Relaxed structures from a DFT study of Bi on Si's site in Si3N4 (P63/m)

They can include metastable forms and reference structures, such as a clean host or a free molecule. Learned potentials proposed many of the starting structures, and made any amorphous part.

A periodic cell (BiN48Si35, charge +1), relaxed in HSE06:
84
Lattice="3.8028 -6.5866 5.8122 -7.6055 0 5.8122 -3.8028 -6.5866 -5.8122" pbc="T T T"
N -2.777 -8.766 -2.174
N -2.403 -4.578 -2.183
N -6.264 -6.432 -2.13
Si -4.007 -3.938 -2.07
N -1.131 -11.12 -0.979
Si -3.586 -9.281 -0.733
N -5.155 -8.557 -0.71
N -8.991 -6.807 -0.738
N -1.469 -6.745 -0.742
Si -6.213 -5.459 -0.699
Si -1.581 -5.018 -0.721
N -4.801 -4.455 -0.655
N -1.376 -1.958 -0.742
Bi -0.318 -10.459 0.728
N -7.595 -8.784 0.727
N -2.707 -8.831 0.73
N 0.042 -8.489 0.73
Si -6.007 -8.114 0.735
Si -8.972 -7.737 0.727
Si -1.441 -7.616 0.73
N -6.197 -6.396 0.75
N -2.401 -4.573 0.738
N -3.796 -2.197 0.718
Si -2.202 -1.53 0.723
Si -3.998 -3.911 0.764
Si -2.542 -12.102 2.232
Si -5.422 -11.665 2.161
N -3.839 -10.987 2.168
Si -3.59 -9.279 2.191
N -5.164 -8.558 2.184
N -8.988 -6.806 2.197
N -1.479 -6.747 2.201
Si -6.197 -5.445 2.191
Si 1.374 -5.411 2.163
Si -9.124 -5.086 2.219
Si -1.588 -5.021 2.197
N -7.559 -4.39 2.206
N -4.802 -4.426 2.191
N 0.007 -4.37 2.187
Si -7.369 -2.676 2.182
Si 0.221 -2.657 2.177
N -1.365 -1.958 2.182
N -1.126 -11.135 2.431
Si -7.806 -10.506 3.526
N -6.227 -11.208 3.625
N -2.778 -8.771 3.63
N -0.021 -8.817 3.598
Si -6.001 -8.109 3.641
Si 1.579 -8.14 3.606
Si -8.987 -7.743 3.647
Si -1.389 -7.739 3.625
N -6.195 -6.389 3.642
N 1.317 -6.428 3.572
N -2.424 -4.587 3.643
Si -4.01 -3.907 3.627
N -6.575 -2.162 3.63
N -3.794 -2.207 3.619
Si -2.206 -1.552 3.647
Si -5.164 -1.162 3.624
N -7.602 -8.799 3.674
Si -5.328 -11.681 5.042
Si 1.261 -5.513 5.03
N -3.761 -10.98 5.06
Si -3.57 -9.268 5.086
N -5.154 -8.557 5.087
N -1.397 -6.797 5.08
Si -6.216 -5.399 5.064
Si -1.62 -5.073 5.085
N -7.595 -4.367 5.087
N -4.825 -4.386 5.057
N -0.035 -4.401 5.092
Si -7.385 -2.65 5.081
N -6.061 -11.257 6.537
N -2.77 -8.767 6.537
Si -5.915 -8.004 6.531
Si -1.372 -7.747 6.533
N 1.401 -6.38 6.535
N -6.136 -6.314 6.517
N -2.454 -4.635 6.529
Si -4.02 -3.905 6.497
N -6.584 -2.151 6.537
N -4.827 -4.403 7.932
N -5.156 -8.556 7.978
N -1.388 -6.795 7.983

A periodic cell (BiN48Si35, net moment 1 μB), relaxed in HSE06:
84
Lattice="3.8028 -6.5866 5.8122 -7.6055 0 5.8122 -3.8028 -6.5866 -5.8122" pbc="T T T"
N -2.798 -8.735 -2.178
N -2.37 -4.571 -2.208
N -6.32 -6.404 -2.14
N -1.099 -11.169 -0.812
Si -3.611 -9.229 -0.723
N -5.193 -8.524 -0.728
N -8.997 -6.754 -0.717
N -1.442 -6.758 -0.729
Si -6.167 -5.422 -0.725
Si -1.582 -5.034 -0.735
N -4.748 -4.444 -0.741
N -1.38 -1.913 -0.729
Bi -0.094 -12.335 0.717
N -7.594 -8.765 0.744
N -2.821 -8.718 0.725
N 0.013 -8.673 0.724
Si -6.01 -8.078 0.734
Si -8.947 -7.719 0.734
Si -1.41 -7.712 0.723
N -6.183 -6.357 0.737
N -2.393 -4.562 0.722
Si -3.992 -3.913 0.708
N -3.828 -2.193 0.699
Si -2.262 -1.521 0.719
Si -2.564 -12.01 2.24
Si -5.447 -11.626 2.19
N -3.874 -10.928 2.183
Si -3.611 -9.223 2.177
N -5.201 -8.532 2.192
N -8.988 -6.765 2.194
N -1.444 -6.76 2.172
Si -6.163 -5.418 2.191
Si 1.389 -5.406 2.171
Si -9.049 -5 2.192
Si -1.586 -5.04 2.177
N -4.771 -4.412 2.167
N 0.004 -4.362 2.178
N -7.488 -4.336 2.233
Si 0.211 -2.654 2.178
Si -7.366 -2.62 2.187
N -1.375 -1.913 2.167
N -1.079 -11.185 2.268
N -0.02 -8.806 3.54
Si -0.2 -10.541 3.564
N -2.783 -8.724 3.616
Si 1.565 -8.108 3.603
Si -1.376 -7.722 3.607
N -6.186 -6.365 3.642
N 1.268 -6.408 3.584
N -2.434 -4.588 3.625
Si -4.011 -3.89 3.625
N -3.815 -2.184 3.613
N -6.586 -2.113 3.649
Si -2.234 -1.51 3.637
Si -5.172 -1.117 3.638
N -6.216 -11.179 3.673
Si -7.831 -10.515 3.704
N -7.621 -8.776 3.738
Si -6.022 -8.093 3.656
Si -8.995 -7.722 3.651
N -3.689 -10.922 5.044
Si 1.232 -5.43 5.019
Si -5.254 -11.58 5.081
Si -3.564 -9.21 5.079
N -5.155 -8.53 5.085
N -1.409 -6.773 5.07
Si -6.209 -5.397 5.085
Si -1.64 -5.05 5.084
N -7.596 -4.36 5.091
N -4.824 -4.36 5.074
N -0.074 -4.345 5.077
Si -7.392 -2.647 5.088
N -5.955 -11.106 6.546
N -2.778 -8.713 6.539
Si -5.985 -8.065 6.536
Si -1.38 -7.706 6.533
N 1.249 -6.369 6.537
N -6.116 -6.324 6.529
N -2.469 -4.62 6.54
N -6.567 -2.152 6.542
Si -4.034 -3.892 6.551
N -5.152 -8.519 7.993
N -1.412 -6.762 7.992
N -4.816 -4.377 8.014

A periodic cell (BiN48Si35, charge -1), relaxed in HSE06:
84
Lattice="3.8028 -6.5866 5.8122 -7.6055 0 5.8122 -3.8028 -6.5866 -5.8122" pbc="T T T"
N -2.794 -8.737 -2.179
N -2.37 -4.563 -2.209
N -6.324 -6.405 -2.138
N -1.1 -11.167 -0.827
Si -3.6 -9.221 -0.716
N -5.19 -8.522 -0.73
N -1.456 -6.757 -0.733
N -8.998 -6.75 -0.719
Si -6.166 -5.422 -0.722
Si -1.584 -5.047 -0.735
N -4.744 -4.454 -0.732
N -1.372 -1.905 -0.726
Bi -0.095 -12.306 0.716
N -7.595 -8.763 0.719
N -2.818 -8.713 0.723
N 0.007 -8.676 0.733
Si -6.008 -8.081 0.735
Si -1.33 -7.761 0.725
Si -8.947 -7.714 0.735
N -6.187 -6.359 0.74
N -2.389 -4.552 0.722
Si -3.988 -3.911 0.712
N -3.826 -2.189 0.725
Si -2.257 -1.518 0.718
Si -2.564 -12.006 2.243
Si -5.447 -11.62 2.19
N -3.873 -10.925 2.184
Si -3.6 -9.212 2.169
N -5.195 -8.529 2.189
N -8.995 -6.758 2.191
N -1.464 -6.758 2.177
Si -6.163 -5.42 2.196
Si 1.387 -5.422 2.158
Si -1.587 -5.053 2.177
Si -9.048 -4.995 2.195
N -4.768 -4.416 2.169
N 0.003 -4.365 2.178
N -7.484 -4.334 2.233
Si 0.215 -2.659 2.181
Si -7.377 -2.612 2.186
N -1.37 -1.908 2.169
N -1.08 -11.183 2.285
Si -0.198 -10.524 3.576
N -7.621 -8.777 3.637
N -0.02 -8.805 3.643
N -2.777 -8.727 3.615
Si 1.559 -8.117 3.597
Si -1.368 -7.721 3.603
N -6.185 -6.369 3.641
N 1.265 -6.412 3.581
N -2.431 -4.576 3.627
Si -4.012 -3.889 3.626
N -3.815 -2.182 3.612
Si -2.232 -1.511 3.638
Si -5.173 -1.116 3.638
N -6.219 -11.177 3.671
Si -7.835 -10.499 3.692
Si -6.027 -8.104 3.659
Si -8.986 -7.72 3.655
N -6.582 -2.116 3.65
N -3.685 -10.921 5.042
Si 1.232 -5.429 5.011
Si -5.252 -11.574 5.078
Si -3.573 -9.2 5.076
N -5.157 -8.536 5.082
N -1.416 -6.767 5.074
Si -6.212 -5.411 5.092
Si -1.638 -5.046 5.084
N -7.597 -4.361 5.089
N -4.827 -4.362 5.071
N -0.072 -4.342 5.076
Si -7.392 -2.649 5.088
N -5.944 -11.104 6.544
N -2.775 -8.716 6.538
Si -6.077 -8.117 6.536
Si -1.382 -7.705 6.532
N 1.25 -6.364 6.537
N -6.109 -6.333 6.525
N -2.468 -4.611 6.54
Si -4.04 -3.891 6.548
N -6.565 -2.153 6.543
N -5.152 -8.522 7.994
N -1.416 -6.758 7.992
N -4.819 -4.386 8.007

A periodic cell (BiN48Si35, charge -2, net moment 1 μB), relaxed in HSE06:
84
Lattice="3.8028 -6.5866 5.8122 -7.6055 0 5.8122 -3.8028 -6.5866 -5.8122" pbc="T T T"
N -2.8 -8.713 -2.189
N -6.292 -6.403 -2.157
N -2.39 -4.566 -2.209
N -1.172 -11.02 -0.81
Si -3.583 -9.235 -0.721
N -5.18 -8.528 -0.736
N -8.934 -6.768 -0.723
N -1.454 -6.752 -0.735
Si -6.171 -5.42 -0.737
Si -1.595 -5.042 -0.742
N -4.754 -4.445 -0.731
N -1.389 -1.94 -0.722
Bi -0.044 -12.482 0.732
N -7.572 -8.778 0.714
N -2.824 -8.7 0.722
N 0.016 -8.646 0.738
Si -5.99 -8.083 0.73
Si -1.333 -7.757 0.725
Si -8.91 -7.722 0.735
N -6.177 -6.359 0.732
N -2.396 -4.561 0.724
Si -3.995 -3.914 0.709
N -3.836 -2.193 0.727
Si -2.269 -1.519 0.717
Si -2.531 -11.975 2.229
Si -5.457 -11.629 2.196
N -3.889 -10.937 2.178
Si -3.589 -9.231 2.168
N -5.184 -8.529 2.189
N -8.918 -6.771 2.191
N -1.466 -6.754 2.181
Si -6.178 -5.422 2.192
Si 1.401 -5.412 2.171
Si -9.081 -5.011 2.19
Si -1.585 -5.049 2.177
N -4.779 -4.416 2.169
N 0.007 -4.362 2.179
N -7.504 -4.342 2.239
Si 0.216 -2.651 2.179
Si -7.384 -2.623 2.19
N -1.39 -1.952 2.161
N -1.152 -11.042 2.267
Si -0.228 -10.512 3.551
N -7.609 -8.771 3.634
N -2.789 -8.718 3.621
Si 1.558 -8.109 3.606
Si -1.374 -7.722 3.606
N -6.174 -6.365 3.644
N 1.293 -6.4 3.595
N -2.437 -4.588 3.628
Si -4.012 -3.892 3.623
N -3.808 -2.187 3.606
Si -2.224 -1.51 3.631
Si -5.166 -1.124 3.639
N -6.238 -11.186 3.668
Si -7.858 -10.49 3.72
N -0.02 -8.79 3.654
Si -6.021 -8.104 3.656
Si -8.972 -7.719 3.652
N -6.581 -2.122 3.652
N -3.704 -10.932 5.033
Si 1.273 -5.394 5.024
Si -5.285 -11.592 5.079
Si -3.58 -9.214 5.075
N -5.155 -8.531 5.086
N -1.43 -6.774 5.078
Si -6.211 -5.407 5.095
Si -1.638 -5.054 5.086
N -7.599 -4.361 5.093
N -4.828 -4.356 5.069
N -0.083 -4.351 5.078
Si -7.395 -2.646 5.09
N -5.956 -11.13 6.542
N -2.782 -8.729 6.541
Si -6.07 -8.104 6.54
Si -1.392 -7.712 6.534
N 1.259 -6.365 6.536
N -6.092 -6.32 6.532
N -2.475 -4.632 6.54
Si -4.034 -3.899 6.55
N -6.554 -2.146 6.541
N -5.151 -8.517 8
N -1.427 -6.769 7.994
N -4.816 -4.372 8.005

A periodic cell (BiN48Si35, charge -3), relaxed in HSE06:
84
Lattice="3.8028 -6.5866 5.8122 -7.6055 0 5.8122 -3.8028 -6.5866 -5.8122" pbc="T T T"
N -2.822 -8.594 -2.258
N -2.396 -4.585 -2.208
N -6.296 -6.439 -2.135
N -1.602 -10.555 -1.006
Si -3.251 -9.462 -0.773
N -5.104 -8.61 -0.74
N -8.995 -6.766 -0.72
N -1.433 -6.754 -0.726
Si -6.185 -5.444 -0.73
Si -1.598 -5.053 -0.737
N -4.771 -4.451 -0.745
N -1.39 -1.955 -0.703
N -7.555 -8.771 0.693
N -2.79 -8.72 0.741
N 0.035 -8.646 0.732
Si -5.931 -8.122 0.681
Si -1.321 -7.765 0.736
Si -8.905 -7.72 0.74
N -6.154 -6.381 0.729
N -2.405 -4.581 0.729
Si -4.007 -3.934 0.702
N -3.854 -2.216 0.721
Si -2.284 -1.548 0.745
Bi -0.08 -12.553 0.776
Si -5.501 -11.634 2.218
N -1.153 -11.101 2.24
N -3.915 -10.961 2.216
Si -3.587 -9.253 2.153
N -5.17 -8.536 2.184
N -8.821 -6.756 2.182
N -1.444 -6.758 2.195
Si -6.187 -5.442 2.187
Si 1.416 -5.395 2.197
Si -9.095 -5.027 2.177
Si -1.578 -5.047 2.192
N -7.511 -4.356 2.237
N -4.79 -4.424 2.163
N 0.014 -4.355 2.204
Si -7.384 -2.645 2.192
Si 0.212 -2.627 2.17
N -1.426 -2.026 2.168
Si -2.562 -12.02 2.251
Si -0.234 -10.534 3.533
N -2.781 -8.76 3.616
N -0.014 -8.803 3.641
N -7.592 -8.721 3.612
Si -6.001 -8.093 3.642
Si 1.572 -8.119 3.615
Si -8.963 -7.68 3.63
Si -1.381 -7.743 3.612
N 1.389 -6.402 3.62
N -2.455 -4.619 3.635
Si -4.017 -3.897 3.616
N -3.806 -2.194 3.611
Si -5.169 -1.138 3.646
N -6.319 -11.178 3.69
Si -7.936 -10.398 3.706
N -6.147 -6.36 3.653
N -6.583 -2.143 3.652
Si -2.179 -1.562 3.678
N -3.731 -10.956 5.041
Si -5.336 -11.586 5.088
Si -3.581 -9.238 5.073
N -5.144 -8.527 5.082
N -1.471 -6.812 5.082
Si -6.206 -5.411 5.105
Si 1.361 -5.412 5.07
Si -1.657 -5.083 5.102
N -0.104 -4.468 5.127
N -7.603 -4.374 5.098
N -4.833 -4.356 5.063
Si -7.391 -2.662 5.094
N -2.786 -8.756 6.543
Si -6.054 -8.1 6.542
Si -1.402 -7.727 6.541
Si -4.035 -3.884 6.534
N -6.533 -2.18 6.525
N -5.993 -11.134 6.551
N 1.206 -6.411 6.586
N -6.08 -6.315 6.551
N -2.502 -4.659 6.551
N -5.147 -8.534 8.003
N -1.46 -6.779 8.006
N -4.818 -4.345 7.981

A periodic cell (BiN48Si35, charge -4, net moment 1 μB), relaxed in HSE06:
84
Lattice="3.8028 -6.5866 5.8122 -7.6055 0 5.8122 -3.8028 -6.5866 -5.8122" pbc="T T T"
N -2.829 -8.578 -2.267
N -2.418 -4.576 -2.21
N -6.248 -6.442 -2.142
N -1.597 -10.51 -1.026
Si -3.232 -9.464 -0.777
N -8.866 -6.765 -0.764
N -5.106 -8.62 -0.735
N -1.439 -6.751 -0.729
Si -6.174 -5.439 -0.741
Si -1.608 -5.049 -0.747
N -4.76 -4.451 -0.708
N -1.396 -1.967 -0.693
Bi -0.066 -12.657 0.597
N -7.567 -8.753 0.696
N -2.796 -8.705 0.739
N 0.037 -8.631 0.731
Si -5.936 -8.121 0.683
Si -1.326 -7.763 0.736
Si -8.943 -7.694 0.719
N -6.148 -6.376 0.729
N -2.398 -4.585 0.736
Si -4.003 -3.942 0.724
N -3.857 -2.229 0.736
Si -2.295 -1.542 0.759
Si -2.523 -12.001 2.25
Si -5.501 -11.633 2.209
N -3.924 -10.973 2.211
Si -3.567 -9.275 2.159
N -5.161 -8.539 2.183
N -1.441 -6.755 2.193
N -8.845 -6.741 2.178
Si -6.202 -5.438 2.184
Si 1.429 -5.391 2.209
Si -9.134 -5.014 2.162
Si -1.567 -5.048 2.196
N -7.533 -4.352 2.226
N -4.793 -4.433 2.18
N 0.022 -4.36 2.209
Si -7.384 -2.639 2.194
Si 0.221 -2.636 2.164
N -1.417 -2.038 2.166
N -1.283 -10.919 2.348
Si -0.265 -10.499 3.558
N -7.587 -8.703 3.6
N -2.807 -8.711 3.627
Si -5.992 -8.089 3.636
Si 1.574 -8.101 3.628
Si -8.966 -7.67 3.621
Si -1.387 -7.73 3.618
N 1.403 -6.388 3.627
N -2.44 -4.62 3.639
Si -4.005 -3.905 3.621
N -3.789 -2.206 3.596
Si -5.143 -1.142 3.633
N -6.309 -11.164 3.68
Si -7.924 -10.383 3.699
N -0.011 -8.772 3.671
N -6.151 -6.355 3.653
N -6.571 -2.146 3.655
Si -2.165 -1.561 3.677
N -3.721 -10.946 5.035
Si -5.321 -11.598 5.071
Si -3.581 -9.228 5.076
N -5.148 -8.519 5.087
N -1.477 -6.801 5.086
Si -6.206 -5.406 5.106
Si 1.434 -5.405 5.108
Si -1.631 -5.071 5.108
N -0.071 -4.472 5.132
N -7.609 -4.377 5.086
N -4.827 -4.36 5.061
Si -7.388 -2.664 5.095
N -6.015 -11.153 6.518
N -2.786 -8.747 6.546
Si -6.054 -8.091 6.546
Si -1.389 -7.72 6.54
N -2.501 -4.644 6.543
Si -4.037 -3.864 6.532
N -6.494 -2.264 6.523
N 1.13 -6.432 6.607
N -6.075 -6.306 6.555
N -5.148 -8.527 8.009
N -1.48 -6.782 8.003
N -4.802 -4.347 7.981

A periodic cell (BiN48Si35, charge -5), relaxed in HSE06:
84
Lattice="3.8028 -6.5866 5.8122 -7.6055 0 5.8122 -3.8028 -6.5866 -5.8122" pbc="T T T"
N -2.82 -8.557 -2.279
N -6.165 -6.432 -2.176
N -2.479 -4.569 -2.232
N -1.585 -10.494 -1.094
Si -3.211 -9.45 -0.782
N -8.881 -6.766 -0.762
Si -6.179 -5.44 -0.767
Si -1.623 -5.041 -0.767
N -5.081 -8.631 -0.746
N -1.426 -6.742 -0.746
N -4.755 -4.468 -0.693
N -1.4 -2.031 -0.717
Bi -0.186 -12.639 0.73
N -7.537 -8.746 0.687
N -2.767 -8.697 0.728
Si -5.866 -8.152 0.713
Si -1.318 -7.751 0.731
Si -8.921 -7.7 0.71
N -6.136 -6.388 0.717
N -2.389 -4.599 0.734
Si -4.006 -3.988 0.74
N -3.866 -2.295 0.746
Si -2.31 -1.597 0.729
N 0.04 -8.625 0.755
N -1.406 -2.052 2.147
Si -2.382 -12.025 2.152
Si -5.479 -11.644 2.203
N -3.896 -11.07 2.167
Si -3.275 -9.458 2.217
N -5.081 -8.603 2.186
N -8.861 -6.733 2.163
N -1.42 -6.739 2.195
Si -6.209 -5.455 2.175
Si -9.158 -5.003 2.15
Si -1.545 -5.037 2.194
N -4.79 -4.459 2.196
N -7.545 -4.357 2.216
N 0.045 -4.355 2.202
Si -7.373 -2.636 2.19
Si 0.239 -2.631 2.154
N -1.611 -10.549 2.556
Si -0.322 -10.4 3.599
N -7.557 -8.69 3.577
Si -5.932 -8.113 3.597
Si 1.594 -8.082 3.632
Si -8.944 -7.669 3.608
Si -1.398 -7.675 3.648
N -6.144 -6.369 3.644
N 1.464 -6.371 3.624
N -2.415 -4.603 3.64
Si -3.99 -3.902 3.62
N -3.775 -2.199 3.598
Si -5.144 -1.145 3.634
N -6.314 -11.186 3.677
Si -7.907 -10.364 3.664
N -0.005 -8.704 3.714
N -2.841 -8.59 3.695
N -6.564 -2.16 3.66
Si -2.139 -1.556 3.667
N -3.733 -10.938 5.038
Si -5.341 -11.601 5.076
Si -3.58 -9.204 5.1
N -5.161 -8.532 5.101
N -1.476 -6.767 5.107
Si -6.198 -5.417 5.093
Si 1.483 -5.404 5.138
Si -1.598 -5.045 5.119
N -0.032 -4.463 5.132
N -7.61 -4.39 5.07
N -4.819 -4.362 5.053
Si -7.381 -2.678 5.094
N -6.07 -11.168 6.516
Si -6.051 -8.087 6.546
Si -1.328 -7.706 6.549
N 0.975 -6.553 6.548
N -2.488 -4.636 6.54
Si -4.016 -3.855 6.514
N -6.47 -2.274 6.513
N -2.766 -8.735 6.56
N -6.064 -6.302 6.552
N -5.145 -8.531 8.008
N -1.507 -6.798 8.017
Si -6.149 -5.382 8.021
N -4.783 -4.337 7.952

A periodic cell (BiN48Si35, charge +1), relaxed in DD-RSH-CAM:
84
Lattice="3.8028 -6.5866 5.8122 -7.6055 0 5.8122 -3.8028 -6.5866 -5.8122" pbc="T T T"
N -2.784 -8.767 -2.175
N -2.402 -4.585 -2.183
N -6.259 -6.425 -2.132
Si -4.002 -3.936 -2.07
N -1.127 -11.109 -0.975
Si -3.593 -9.279 -0.733
N -5.161 -8.555 -0.711
N -8.991 -6.814 -0.739
N -1.466 -6.751 -0.74
Si -6.209 -5.453 -0.699
Si -1.578 -5.026 -0.721
N -4.796 -4.45 -0.656
N -1.381 -1.956 -0.741
Bi -0.303 -10.461 0.727
N -7.595 -8.784 0.727
N -2.716 -8.829 0.729
N 0.04 -8.493 0.73
Si -6.009 -8.109 0.735
Si -8.975 -7.744 0.727
Si -1.442 -7.623 0.73
N -6.194 -6.391 0.749
N -2.398 -4.579 0.738
N -3.797 -2.197 0.718
Si -2.207 -1.524 0.723
Si -3.992 -3.912 0.764
Si -2.535 -12.092 2.232
Si -5.419 -11.671 2.161
N -3.839 -10.987 2.17
Si -3.597 -9.278 2.191
N -5.169 -8.556 2.184
N -8.989 -6.813 2.197
N -1.475 -6.754 2.2
Si -6.193 -5.439 2.191
Si 1.377 -5.406 2.162
Si -9.119 -5.094 2.22
Si -1.586 -5.029 2.197
N -7.559 -4.391 2.206
N -4.797 -4.423 2.192
N 0.006 -4.371 2.186
Si -7.377 -2.676 2.182
Si 0.213 -2.657 2.176
N -1.371 -1.955 2.182
N -1.123 -11.121 2.427
Si -7.802 -10.506 3.526
N -6.224 -11.213 3.625
N -2.785 -8.772 3.63
N -0.02 -8.815 3.6
Si -6.004 -8.103 3.641
Si 1.577 -8.132 3.607
Si -8.991 -7.748 3.647
Si -1.393 -7.744 3.626
N -6.192 -6.383 3.642
N 1.324 -6.42 3.574
N -2.42 -4.592 3.643
Si -4.003 -3.907 3.627
N -6.582 -2.165 3.63
N -3.795 -2.207 3.619
Si -2.21 -1.545 3.646
Si -5.168 -1.169 3.624
N -7.602 -8.799 3.671
Si -5.323 -11.689 5.041
Si 1.268 -5.503 5.03
N -3.761 -10.981 5.061
Si -3.577 -9.267 5.086
N -5.16 -8.553 5.089
N -1.4 -6.802 5.08
Si -6.213 -5.394 5.064
Si -1.617 -5.078 5.085
N -7.596 -4.368 5.086
N -4.819 -4.385 5.058
N -0.034 -4.4 5.09
Si -7.392 -2.651 5.081
N -6.055 -11.269 6.537
N -2.776 -8.768 6.537
Si -5.921 -7.998 6.531
Si -1.376 -7.752 6.533
N 1.402 -6.373 6.535
N -6.137 -6.309 6.517
N -2.448 -4.638 6.529
Si -4.013 -3.906 6.498
N -6.589 -2.154 6.537
N -4.822 -4.401 7.933
N -5.162 -8.553 7.978
N -1.391 -6.801 7.983

A periodic cell (BiN48Si35, net moment 1 μB), relaxed in DD-RSH-CAM:
84
Lattice="3.8028 -6.5866 5.8122 -7.6055 0 5.8122 -3.8028 -6.5866 -5.8122" pbc="T T T"
N -2.804 -8.737 -2.177
N -2.367 -4.576 -2.209
N -6.317 -6.4 -2.137
N -1.099 -11.168 -0.823
Si -3.618 -9.229 -0.723
N -5.197 -8.522 -0.727
N -8.995 -6.764 -0.719
N -1.444 -6.762 -0.731
Si -6.164 -5.418 -0.724
Si -1.579 -5.038 -0.736
N -4.745 -4.44 -0.737
N -1.385 -1.912 -0.73
Bi -0.093 -12.314 0.717
N -7.594 -8.765 0.742
N -2.826 -8.72 0.725
N 0.014 -8.65 0.724
Si -6.013 -8.074 0.735
Si -8.951 -7.725 0.734
Si -1.421 -7.707 0.724
N -6.18 -6.352 0.739
N -2.39 -4.567 0.722
Si -3.985 -3.912 0.71
N -3.826 -2.192 0.701
Si -2.263 -1.514 0.719
Si -2.563 -12.007 2.244
Si -5.444 -11.633 2.189
N -3.874 -10.93 2.184
Si -3.617 -9.224 2.177
N -5.205 -8.529 2.192
N -8.987 -6.774 2.195
N -1.447 -6.763 2.175
Si -6.158 -5.413 2.191
Si 1.391 -5.399 2.17
Si -9.044 -5.011 2.193
Si -1.584 -5.043 2.178
N -4.767 -4.409 2.167
N 0.003 -4.361 2.178
N -7.489 -4.338 2.232
Si 0.205 -2.653 2.178
Si -7.372 -2.622 2.187
N -1.38 -1.911 2.168
N -1.081 -11.183 2.279
N -0.021 -8.805 3.543
Si -0.195 -10.541 3.57
N -2.789 -8.726 3.616
Si 1.561 -8.104 3.602
Si -1.381 -7.728 3.608
N -6.183 -6.359 3.642
N 1.271 -6.404 3.581
N -2.43 -4.592 3.626
Si -4.005 -3.89 3.625
N -3.814 -2.184 3.613
N -6.591 -2.118 3.648
Si -2.237 -1.506 3.639
Si -5.176 -1.125 3.637
N -6.211 -11.185 3.672
Si -7.825 -10.516 3.699
N -7.62 -8.777 3.734
Si -6.025 -8.088 3.655
Si -8.998 -7.73 3.651
N -3.69 -10.924 5.044
Si 1.233 -5.426 5.015
Si -5.249 -11.592 5.08
Si -3.57 -9.212 5.079
N -5.159 -8.526 5.084
N -1.411 -6.779 5.071
Si -6.205 -5.39 5.083
Si -1.637 -5.056 5.084
N -7.597 -4.359 5.09
N -4.818 -4.359 5.074
N -0.074 -4.347 5.077
Si -7.398 -2.646 5.087
N -5.942 -11.121 6.545
N -2.783 -8.716 6.539
Si -5.98 -8.052 6.536
Si -1.384 -7.713 6.533
N 1.255 -6.361 6.537
N -6.116 -6.313 6.527
N -2.464 -4.623 6.54
Si -4.027 -3.892 6.549
N -6.572 -2.156 6.542
N -5.157 -8.516 7.992
N -1.413 -6.769 7.991
N -4.81 -4.377 8.011

A periodic cell (BiN48Si35, charge -1), relaxed in DD-RSH-CAM:
84
Lattice="3.8028 -6.5866 5.8122 -7.6055 0 5.8122 -3.8028 -6.5866 -5.8122" pbc="T T T"
N -2.799 -8.739 -2.178
N -2.367 -4.568 -2.211
N -6.32 -6.401 -2.135
N -1.102 -11.166 -0.839
Si -3.605 -9.222 -0.715
N -5.194 -8.52 -0.728
N -8.996 -6.76 -0.721
N -1.458 -6.759 -0.735
Si -6.163 -5.417 -0.72
Si -1.582 -5.05 -0.736
N -4.742 -4.45 -0.728
N -1.378 -1.904 -0.727
Bi -0.095 -12.283 0.717
N -7.595 -8.763 0.72
N -2.821 -8.716 0.724
N 0.009 -8.654 0.733
Si -6.011 -8.077 0.736
Si -1.336 -7.756 0.725
Si -8.952 -7.721 0.735
N -6.184 -6.354 0.741
N -2.387 -4.558 0.722
Si -3.982 -3.909 0.714
N -3.824 -2.188 0.725
Si -2.258 -1.511 0.718
Si -2.563 -12.003 2.247
Si -5.443 -11.627 2.19
N -3.873 -10.927 2.185
Si -3.606 -9.213 2.169
N -5.199 -8.527 2.189
N -8.993 -6.768 2.192
N -1.466 -6.76 2.18
Si -6.159 -5.415 2.196
Si 1.389 -5.415 2.156
Si -1.586 -5.055 2.177
Si -9.043 -5.006 2.196
N -4.764 -4.413 2.17
N 0.002 -4.363 2.179
N -7.485 -4.336 2.232
Si 0.209 -2.657 2.181
Si -7.383 -2.614 2.185
N -1.376 -1.907 2.17
N -1.082 -11.182 2.296
Si -0.194 -10.524 3.581
N -7.62 -8.778 3.637
N -0.021 -8.805 3.642
N -2.784 -8.729 3.616
Si 1.556 -8.113 3.596
Si -1.373 -7.726 3.604
N -6.183 -6.363 3.641
N 1.267 -6.407 3.578
N -2.428 -4.58 3.629
Si -4.005 -3.889 3.626
N -3.814 -2.182 3.613
N -6.587 -2.12 3.649
Si -2.235 -1.506 3.64
Si -5.177 -1.124 3.637
N -6.214 -11.183 3.671
Si -7.829 -10.5 3.687
Si -6.028 -8.099 3.658
Si -8.988 -7.726 3.656
N -3.686 -10.923 5.043
Si 1.233 -5.426 5.007
Si -5.246 -11.586 5.076
Si -3.579 -9.202 5.075
N -5.16 -8.532 5.082
N -1.417 -6.773 5.075
Si -6.208 -5.403 5.091
Si -1.636 -5.051 5.084
N -7.597 -4.36 5.088
N -4.82 -4.361 5.071
N -0.073 -4.344 5.076
Si -7.398 -2.648 5.088
N -5.931 -11.119 6.544
N -2.78 -8.719 6.538
Si -6.076 -8.104 6.535
Si -1.385 -7.712 6.532
N 1.256 -6.356 6.537
N -6.109 -6.322 6.524
N -2.463 -4.615 6.54
Si -4.032 -3.892 6.546
N -6.57 -2.157 6.543
N -5.156 -8.52 7.993
N -1.416 -6.765 7.992
N -4.814 -4.385 8.003
